Relaxed structures: MnO2

Hydrostatic pressure was applied to MnO2. The atoms and the lattice relaxed at each pressure.

MnO2 (P42nm), spin-polarized, relaxed in r2SCAN:
{"group": "P4_2nm", "cell": {"a": 4.389, "c": 2.858}, "sites": [["Mn", "2a", 0, 0, 0.9967], ["O", "4c", 0.1948, 0.8052, 0.5017]]}

MnO2 (P42nm), at 4 GPa, spin-polarized, relaxed in r2SCAN:
{"group": "P4_2nm", "cell": {"a": 4.364, "c": 2.847}, "sites": [["Mn", "2a", 0, 0, 0.9966], ["O", "4c", 0.1951, 0.8049, 0.5017]]}

MnO2 (P42nm), at 4 GPa, spin-polarized, relaxed in PBE:
{"group": "P4_2nm", "cell": {"a": 4.406, "c": 2.853}, "sites": [["Mn", "2a", 0, 0, 0.9952], ["O", "4c", 0.1951, 0.8049, 0.5024]]}

MnO2 (P42nm), at 8 GPa, spin-polarized, relaxed in r2SCAN:
{"group": "P4_2nm", "cell": {"a": 4.341, "c": 2.837}, "sites": [["Mn", "2a", 0, 0, 0.9965], ["O", "4c", 0.1954, 0.8046, 0.5018]]}

MnO2 (P42nm), at 8 GPa, spin-polarized, relaxed in PBE:
{"group": "P4_2nm", "cell": {"a": 4.38, "c": 2.841}, "sites": [["Mn", "2a", 0, 0, 0.995], ["O", "4c", 0.1955, 0.8045, 0.5025]]}

MnO2 (P42nm), at 12 GPa, spin-polarized, relaxed in r2SCAN:
{"group": "P4_2nm", "cell": {"a": 4.32, "c": 2.827}, "sites": [["Mn", "2a", 0, 0, 0.9964], ["O", "4c", 0.1957, 0.8043, 0.5018]]}

MnO2 (P42nm), at 12 GPa, spin-polarized, relaxed in PBE:
{"group": "P4_2nm", "cell": {"a": 4.356, "c": 2.83}, "sites": [["Mn", "2a", 0, 0, 0.9949], ["O", "4c", 0.1959, 0.8041, 0.5026]]}
